Computed properties of TiRuNiSi3 (Pm)

TiRuNiSi3 was modelled from PtPdNiSi3 (Pm; itself made from NiSi by substitution) by replacing Pd by Ru, then replacing Pt by Ti.

Method
The geometry is from PBEsol (420 eV cutoff) under symmetry constraints. Values from the hybrid HSE06 and the machine-learned potential MACE-MPA-0 follow a separate relaxation.

Computing times, on virtual CPUs of a shared Intel Xeon server
Method | k-points | One run
PBEsol | 7×11×3 | 3.1 min on 2 CPUs
r2SCAN | 7×11×3 | 1.9 min on 2 CPUs
HISS | 7×10×3 | 5 min on 6 CPUs
HSE06 | 7×10×3 | 3.4 min on 8 CPUs
MACE-MPA-0 | n/a | under 1 s on 1 CPU
One run is the wall time to compute the 12-atom cell from scratch, at fixed geometry with those k-points, plus any analysis of its bands, orbitals and charges, which differs between methods.

The cell's proportions changed by 49% as it relaxed. The properties listed below are for a state with no moment on Ni. HSE06 tends to make a metal's bands too wide and its moments too large, so a GGA is often nearer to measurement. The density of states is a broadened average over interpolated bands, and can be 20% or more from the value at the Fermi level itself.

Structure
The crystal is monoclinic (Pm). Its primitive cell in POSCAR format:
TiRuNiSi3
1.0
4.8612 0 -0.4026
0 3.7182 0
-0.826 0 8.6404
Si Ni Ru Ti
6 2 2 2
Direct
0.9023 0 0.0184
0.1653 0.5 0.8062
0.7819 0 0.7026
0.1235 0.5 0.4726
0.8067 0 0.4184
0.2338 0.5 0.1027
0.6944 0.5 0.8394
0.5987 0.5 0.5147
0.4006 0 0.9744
0.2612 0 0.6407
0.2756 0 0.2993
0.7559 0.5 0.2106

Stability
At 0 K, MACE-MPA-0 finds no imaginary vibration in a supercell of 48 atoms.

Properties
Property | Method and value
Formation energy (eV/atom) | PBEsol gives −0.586, HSE06 gives −0.579, MACE-MPA-0 gives −0.505
Volume per atom (Å³) | PBEsol gives 12.91, HSE06 gives 12.94, MACE-MPA-0 gives 13.16
Bulk modulus (GPa) | MACE-MPA-0 gives 164
Density of states within 0.4 eV of E_F (states/eV per atom) | PBEsol gives 0.45, HSE06 gives 0.32

It has no band gap in PBEsol. It has none in HISS or HSE06 either.